AgAuCu3In (P3m1)

This crystal was derived from PdAuCu3In (P3m1; itself made from Cu2In by substitution) by replacing Pd by Ag.

Method
Our DFT code relaxed the cell in r2SCAN, with our DFT code's soft PAW datasets, plane waves to 500 eV, Gaussian smearing of 0.1 eV. A copy was also relaxed with the hybrid HSE06 (our DFT code), PBEsol (our DFT code) and the machine-learned potential PET-OMat-S.

Computing times, on virtual CPUs of a shared AMD EPYC server
Method | k-points | One run
r2SCAN (our DFT code) | 11×11×8 | 94 s on 1 CPU
r2SCAN (VASP) | 11×11×8 | not given
PBEsol (our DFT code) | 11×11×8 | 72 s on 1 CPU
r2SCAN-L (VASP) | 11×11×8 | not given
r2SCAN (our DFT code, second run) | 11×11×8 | 72 s on 1 CPU
HSE06 (our DFT code) | 9×9×7 | 56 s on 8 CPUs
HSEsol (our DFT code) | 9×9×7 | 52 s on 8 CPUs
PET-OMat-S | n/a | under 1 s on 1 CPU
One run is the wall time to compute the 6-atom cell from scratch, at fixed geometry with those k-points, plus any analysis of its bands, orbitals and charges, which differs between methods.

A machine-learned potential finds that this structure, once disturbed, distorts and gains at least 14 meV per atom. HSE06 tends to make a metal's bands too wide and its moments too large, so a GGA is often nearer to measurement. The density of states is a broadened average over interpolated bands, and can be 20% or more from the value at the Fermi level itself.

Structure
The crystal is trigonal (P3m1). Its primitive cell in POSCAR format:
AgAuCu3In
1.0
4.3933 0 0
-2.1966 3.8047 0
0 0 5.3796
Cu Ag In Au
3 1 1 1
Direct
0 0 0.0099
0.6667 0.3333 0.3334
0.3333 0.6667 0.6568
0.3333 0.6667 0.1638
0.6667 0.3333 0.8337
0 0 0.5023

Properties
Property | Method and value
Formation energy (eV/atom) | r2SCAN gives −0.004, HSE06 gives −0.059, PBEsol gives −0.009, PET-OMat-S gives 0.001
Volume per atom (Å³) | r2SCAN gives 14.99, HSE06 gives 15.35, PBEsol gives 14.68, PET-OMat-S gives 15.41
Bulk modulus (GPa) | PET-OMat-S gives 112
Density of states at E_F (states/eV per atom) | r2SCAN gives 0.27, HSE06 gives 0.24, PBEsol gives 0.29

It has no band gap in r2SCAN. It has none in HSE06 or HSEsol either.

Stability
At 0 K, PET-OMat-S finds it unstable, with imaginary vibration in a supercell of 48 atoms (down to 28i cm⁻¹).